Computed properties of YbNiAg4 (F-43m)

This crystal was modelled from YbPdCu4 (F-43m) by replacing Cu by Ag, then replacing Pd by Ni.

r2SCAN: meta-GGA DFT (our DFT code), gave the structure
HSE06: hybrid DFT (our DFT code), relaxed for itself
PBEsol: plane-wave DFT (our DFT code), relaxed for itself

Computing times, on virtual CPUs of a shared Intel Xeon server
Method | k-points | One run
r2SCAN (our DFT code) | 9×9×9 | 2 min on 4 CPUs
PBEsol (our DFT code) | 9×9×9 | 2.4 min on 1 CPU
MS0 (VASP) | 9×9×9 | not given
r2SCAN+rVV10 (our DFT code) | 9×9×9 | 2 min on 6 CPUs
HSE06 (our DFT code) | 7×7×7 | 2.4 min on 16 CPUs
HISS (our DFT code) | 7×7×7 | 3.8 min on 16 CPUs
One run is the wall time to compute the 6-atom cell from scratch, at fixed geometry with those k-points, plus any analysis of its bands, orbitals and charges, which differs between methods.

A machine-learned potential finds that this structure, once disturbed, distorts and gains at least 102 meV per atom. The properties listed below are for a state with no moment on Ni. HSE06 tends to make a metal's bands too wide and its moments too large, so a GGA is often nearer to measurement. The density of states is a broadened average over interpolated bands, and can be 20% or more from the value at the Fermi level itself. A review of the runs doubts the density of states from PBEsol (our DFT code), r2SCAN (our DFT code) and r2SCAN+rVV10 (our DFT code), as the average over energy may be centred away from the program's own Fermi level. A review of the runs doubts the density of states from PBEsol (our DFT code), r2SCAN (our DFT code) and r2SCAN+rVV10 (our DFT code), as the k-mesh, or the interpolation on it, may be too coarse.

The crystal is cubic (F-43m). Its primitive cell in extended XYZ format, in Å:
6
Lattice="0 3.829 3.829 3.829 0 3.829 3.829 3.829 0" pbc="T T T"
Ag 4.782 2.876 4.782
Ag 4.782 4.782 2.876
Ag 2.876 2.876 2.876
Ag 2.876 4.782 4.782
Ni 5.744 5.744 5.744
Yb 0 0 0

At 0 K, r2SCAN finds it unstable, with imaginary vibration at the zone centre (down to 44i cm⁻¹). In r2SCAN it is unstable against its elements.

Property | Method and value
Formation energy (eV/atom) | r2SCAN gives 0.074, HSE06 gives 0.092, PBEsol gives 0.057
Volume per atom (Å³) | r2SCAN gives 18.71, HSE06 gives 19.51, PBEsol gives 18.17
Density of states at E_F (states/eV per atom) | r2SCAN gives 1.35, HSE06 gives 0.28, PBEsol gives 1.54
Highest phonon at Γ (cm⁻¹) | r2SCAN gives 272, PBEsol gives 285

It has no band gap in r2SCAN, and the states at the Fermi level are mainly Yb f. It has none in HSE06 or HISS either. With 12×12×12 k-points in place of 9×9×9, r2SCAN gives a density of states at E_F of 1.81 states/eV per atom.